Mg2CoMnO5 (Ima2)

The starting structure is that of Ca2MnAlO5 (Ima2), with Al replaced by Co, and Ca replaced by Mg.

VASP relaxed the atoms and the lattice in PBE+U, with PBE PAW potentials (O, Mg, Mn_pv, Co), a 520 eV cutoff, Gaussian smearing of 0.05 eV, U = 3.9 eV on Mn d, U = 3.32 eV on Co d and 5×5×5 k-points along the computed cell's own vectors. r2SCAN was run once at that geometry, with no U, from the same starting spins. The spins are collinear and spin–orbit coupling is left out, so no moment has an orbital part. An atom's moment is the part within a sphere round it, so the atoms' moments needn't add up to the cell's. In a test, such moments on V to Ni lay typically 0.2 to 0.4 μB from measured ordered moments. In a test, a search of spin orders like the one below ended with antiparallel spins for three in four known antiferromagnets, and with parallel ones for seven in eight ferromagnets.

Computing times, on virtual CPUs of a shared server
Method | k-points | Work | Runs | Total CPU time
PBE+U (VASP) | 5×5×5 | 1 cell of 18 atoms, relaxed | 16 | 4.6 h
r2SCAN (VASP) | 5×5×5 | 1 cell of 18 atoms, fixed geometry | 1 | 45 min
A total includes any relaxation, mostly from another method's geometry, and further runs for band edges, spin states, other properties or references, whose cells and meshes can differ.

The PBE+U formation energy is against the pure elements, each relaxed by the same method but with no U on Mn or Co. It includes the fitted corrections of Wang et al. (2021) that the Materials Project uses: −0.687 eV for each O, −1.668 eV for each Mn and −1.638 eV for each Co. In a test on known compounds, such values lay typically 0.05 eV per atom from measured enthalpies, and over 0.18 in one case of ten. It doesn't show whether the crystal is stable against other compounds.

The crystal is orthorhombic (Ima2). Its 18-atom cell in POSCAR format:
Mg2CoMnO5
1.0
0 0 5.2707
0 5.2301 0
-6.9254 2.615 2.6353
O Mg Mn Co
10 4 2 2
Direct
0.1759 0.3579 0.5
0.6759 0.6421 0.5
0.2973 0.9987 0.2588
0.5561 0.0013 0.7412
0.7973 0.2425 0.2588
0.0561 0.7575 0.7412
0.2793 0.309 0.9108
0.1901 0.691 0.0892
0.6901 0.7198 0.0892
0.7793 0.2802 0.9108
0.9148 0.8847 0.2447
0.6596 0.6294 0.7553
0.1596 0.1153 0.7553
0.4148 0.3706 0.2447
0.4816 0 0
0.9816 0.5 0
0.8054 0.2877 0.5
0.3054 0.7123 0.5

Spin moments in μB, in the same order of atoms:
PBE+U: −0.11 −0.11 −0.08 −0.08 −0.08 −0.08 −0.09 −0.09 −0.09 −0.09 0.00 0.00 0.00 0.00 3.19 3.19 −2.69 −2.69
r2SCAN: −0.16 −0.16 −0.06 −0.06 −0.06 −0.06 −0.02 −0.02 −0.02 −0.02 0.00 0.00 0.00 0.00 3.01 3.01 −2.66 −2.66

Net spin moment of the 18-atom cell: PBE+U gives 0.00 μB, r2SCAN gives 0.00 μB
Formation energy: PBE+U gives −2.202 eV/atom
Volume: PBE+U gives 10.61 Å³ per atom

In PBE+U the state given has antiparallel spins that cancel, and a gap at the computed k-points. Its spins started with sizes of 5 μB on Mn and 0.6 μB on Co. The crystal was first relaxed from a start with parallel spins, and two other patterns of signs were then tried at that geometry. The lower lay 13 meV per atom of Co or Mn below the first state, so it was relaxed in its turn and is the one given. The first had parallel spins, with a net moment of 12.00 μB for this cell. An order that wasn't tried may lie lower. The relaxation kept the symmetry of the atoms and their starting spins. Any distortions of under 0.02 Å were then averaged out.